Relaxed structures: Sr2MnZnO2S2

One point defect at a time was put into Sr2MnZnO2S2: Mn vacancy; Zn vacancy. The perfect cell has 32 atoms. Its lattice was held, and the atoms relaxed.

Sr2MnZnO2S2 (Cm), spin-polarized, relaxed in PBEsol:
{"group": "Cm", "cell": {"a": 6.743, "b": 3.901, "c": 11.389, "beta": 90.12}, "sites": [["Mn", "2a", 0.3382, 0, 0.7314], ["O", "2a", 0.3324, 0, 0.0646], ["O", "2a", 0.3336, 0, 0.5654], ["S", "2a", 0.1648, 0.5, 0.8003], ["S", "2a", 0.4995, 0.5, 0.3038], ["Sr", "2a", 0.1669, 0.5, 0.4982], ["Sr", "2a", 0.4986, 0.5, 0.9961], ["Zn", "2a", 0.3328, 0, 0.2297]]}

Sr2MnZnO2S2 (Cm), spin-polarized, relaxed in r2SCAN+rVV10:
{"group": "Cm", "cell": {"a": 6.793, "b": 3.927, "c": 11.524, "beta": 90.07}, "sites": [["Mn", "2a", 0.3361, 0, 0.7295], ["O", "2a", 0.3328, 0, 0.0664], ["O", "2a", 0.3335, 0, 0.563], ["S", "2a", 0.1656, 0.5, 0.8058], ["S", "2a", 0.4997, 0.5, 0.3023], ["Sr", "2a", 0.1667, 0.5, 0.4947], ["Sr", "2a", 0.4992, 0.5, 0.9986], ["Zn", "2a", 0.333, 0, 0.2292]]}

A neutral Mn vacancy in Sr2MnZnO2S2 (Cm), 32-atom cell, spin-polarized, relaxed in r2SCAN:
31
Lattice="3.94 6.8153 0.0047 3.94 -6.8153 -0.0047 -3.94 -0.008 -11.6064" pbc="T T T"
Sr -1.97 3.394 -11.596
O -0.033 -2.285 -10.871
O 1.97 1.149 -10.853
O 0.033 4.531 -10.866
O -1.97 1.114 -10.813
Zn -0.018 -2.29 -8.98
Zn 1.97 1.138 -8.965
Zn 0.018 4.526 -8.975
Zn -1.97 1.121 -8.91
S 1.97 -3.391 -8.127
S 0.028 -0.026 -8.111
S 3.912 -0.026 -8.111
S 1.97 3.39 -8.074
Sr 1.97 -1.165 -5.826
Sr -0.061 2.232 -5.773
Sr 4.001 2.232 -5.773
Sr 1.97 5.71 -5.831
O 1.97 -5.708 -5.437
O 0.032 -2.276 -4.941
O 3.908 -2.276 -4.941
O 1.97 1.092 -4.842
Mn 4.043 -2.264 -3.096
Mn 1.97 1.215 -3.078
Mn 3.837 4.551 -3.091
S 4.01 -4.512 -2.37
S 1.97 -1.074 -2.361
S 3.87 2.303 -2.366
S 5.91 -1.148 -2.256
Sr 1.97 -3.425 -0.111
Sr 3.932 -6.803 -0.025
Sr 3.948 0.012 -0.021

A neutral Mn vacancy in Sr2MnZnO2S2 (Cm), 32-atom cell, spin-polarized, relaxed in PBEsol:
31
Lattice="3.9006 6.7428 0.0071 3.9006 -6.7428 -0.0071 -3.9006 -0.0122 -11.3893" pbc="T T T"
O -0.035 -2.251 -10.69
O 1.95 1.13 -10.675
O 0.035 4.492 -10.683
O -1.95 1.094 -10.627
Zn -0.021 -2.268 -8.8
Zn 1.95 1.121 -8.784
Zn 0.021 4.475 -8.793
Zn -1.95 1.104 -8.723
S 1.95 -3.361 -7.96
S 0.022 -0.029 -7.944
S 3.878 -0.029 -7.944
S 1.95 3.351 -7.906
Sr 1.95 -1.133 -5.737
Sr 1.95 5.629 -5.686
Sr -0.055 2.192 -5.632
Sr 3.956 2.192 -5.632
O 1.95 -5.675 -5.295
O 0.051 -2.254 -4.814
O 3.849 -2.254 -4.814
O 1.95 1.064 -4.836
Mn 3.961 -2.232 -3.015
Mn 1.95 1.174 -3.023
Mn 3.84 4.51 -3.007
S 1.95 -1.086 -2.369
S 4.012 -4.398 -2.346
S 3.789 2.344 -2.339
S 5.851 -1.216 -2.25
Sr 1.95 -3.381 -0.13
Sr -0.002 0.021 -0.039
Sr 3.903 0.021 -0.039
Sr 1.95 3.369 0.004

A neutral Mn vacancy in Sr2MnZnO2S2 (Cm), 32-atom cell, spin-polarized, relaxed in r2SCAN+rVV10:
31
Lattice="3.927 6.7928 0.0041 3.927 -6.7928 -0.0041 -3.927 -0.007 -11.5236" pbc="T T T"
Sr -1.964 3.386 -11.52
O -0.034 -2.275 -10.799
O 1.964 1.147 -10.779
O 0.034 4.517 -10.795
O -1.964 1.112 -10.742
Zn -0.019 -2.282 -8.911
Zn 1.964 1.136 -8.894
Zn 0.019 4.51 -8.907
Zn -1.964 1.118 -8.842
S 1.964 -3.38 -8.062
S 0.026 -0.025 -8.047
S 3.901 -0.025 -8.047
S 1.964 3.379 -8.008
Sr 1.964 -1.159 -5.791
Sr 1.964 5.689 -5.785
Sr -0.06 2.224 -5.734
Sr 3.987 2.224 -5.734
O 1.964 -5.69 -5.377
O 0.033 -2.269 -4.91
O 3.894 -2.269 -4.91
O 1.964 1.088 -4.814
Mn 4.028 -2.257 -3.07
Mn 1.964 1.211 -3.052
Mn 3.826 4.536 -3.066
S 3.986 -4.503 -2.356
S 3.868 2.289 -2.352
S 1.964 -1.07 -2.341
S 5.891 -1.132 -2.246
Sr 1.964 -3.415 -0.121
Sr 3.919 -6.779 -0.032
Sr 3.935 0.014 -0.028

A neutral Zn vacancy in Sr2MnZnO2S2 (Cm), 32-atom cell, spin-polarized, relaxed in r2SCAN:
31
Lattice="3.94 6.8153 0.0047 3.94 -6.8153 -0.0047 -3.94 -0.008 -11.6064" pbc="T T T"
Sr 1.97 -3.42 -11.57
Sr 0.029 -0.029 -11.462
Sr 3.911 -0.029 -11.462
Sr 1.97 3.402 -11.53
O 0.015 -2.306 -10.778
O 1.97 1.146 -10.8
O -0.015 4.509 -10.774
Zn 0.118 -2.27 -8.853
Zn 1.97 1.079 -8.873
Zn -0.118 4.545 -8.848
S 0.05 -0.014 -8.087
S 3.89 -0.014 -8.087
S 1.97 3.378 -8.066
S 1.97 -3.402 -7.983
Sr 1.97 5.736 -6.111
Sr 1.97 -1.092 -5.861
Sr 0.021 2.231 -5.798
Sr 3.919 2.231 -5.798
O 1.97 -5.731 -5.078
O -0.064 -2.236 -5.026
O 4.004 -2.236 -5.026
O 1.97 1.126 -4.545
Mn 3.977 -2.215 -3.198
Mn 5.91 1.078 -3.167
Mn 3.903 4.6 -3.193
Mn 1.97 1.128 -2.652
S 1.97 -1.262 -2.454
S 3.847 -4.431 -2.397
S 4.033 2.384 -2.392
S 5.91 -1.145 -2.187
O 1.97 1.066 -0.721

A neutral Zn vacancy in Sr2MnZnO2S2 (Cm), 32-atom cell, spin-polarized, relaxed in PBEsol:
31
Lattice="3.9006 6.7428 0.0071 3.9006 -6.7428 -0.0071 -3.9006 -0.0122 -11.3893" pbc="T T T"
Sr 1.95 -3.368 -11.388
Sr 0.027 -0.029 -11.261
Sr 3.873 -0.029 -11.261
Sr 1.95 3.366 -11.347
O 0.011 -2.285 -10.597
O 1.95 1.135 -10.615
O -0.011 4.457 -10.59
Zn 0.109 -2.254 -8.671
Zn 1.95 1.064 -8.689
Zn -0.109 4.489 -8.664
S 0.029 -0.009 -7.927
S 3.872 -0.009 -7.927
S 1.95 3.341 -7.899
S 1.95 -3.396 -7.826
Sr 1.95 5.664 -5.953
Sr 1.95 -1.096 -5.749
Sr 0.023 2.204 -5.665
Sr 3.878 2.204 -5.665
O 1.95 -5.673 -4.948
O -0.063 -2.221 -4.913
O 3.963 -2.221 -4.913
O 1.95 1.098 -4.487
Mn 3.935 -2.194 -3.104
Mn 5.851 1.067 -3.07
Mn 3.866 4.549 -3.097
Mn 1.95 1.098 -2.618
S 3.806 -4.379 -2.404
S 1.95 -1.24 -2.428
S 3.995 2.364 -2.397
S 5.851 -1.123 -2.198
O 1.95 1.073 -0.712

A neutral Zn vacancy in Sr2MnZnO2S2 (Cm), 32-atom cell, spin-polarized, relaxed in r2SCAN+rVV10:
31
Lattice="3.927 6.7928 0.0041 3.927 -6.7928 -0.0041 -3.927 -0.007 -11.5236" pbc="T T T"
Sr 1.964 -3.415 -11.47
Sr 1.964 3.393 -11.467
Sr 0.027 -0.027 -11.377
Sr 3.9 -0.027 -11.377
O 0.011 -2.3 -10.706
O 1.964 1.148 -10.731
O -0.011 4.493 -10.701
Zn 0.111 -2.264 -8.785
Zn 1.964 1.082 -8.809
Zn -0.111 4.529 -8.781
S 0.04 -0.006 -8.038
S 3.887 -0.006 -8.038
S 1.964 3.369 -8.004
S 1.964 -3.405 -7.935
Sr 1.964 5.717 -6.066
Sr 1.964 -1.086 -5.825
Sr 0.022 2.224 -5.759
Sr 3.905 2.224 -5.759
O 1.964 -5.712 -5.042
O -0.063 -2.226 -4.994
O 3.99 -2.226 -4.994
O 1.964 1.12 -4.524
Mn 3.967 -2.205 -3.168
Mn 3.887 4.588 -3.164
Mn 5.891 1.069 -3.136
Mn 1.964 1.123 -2.634
S 3.835 -4.417 -2.377
S 1.964 -1.256 -2.431
S 4.019 2.376 -2.373
S 5.891 -1.142 -2.157
O 1.964 1.061 -0.71
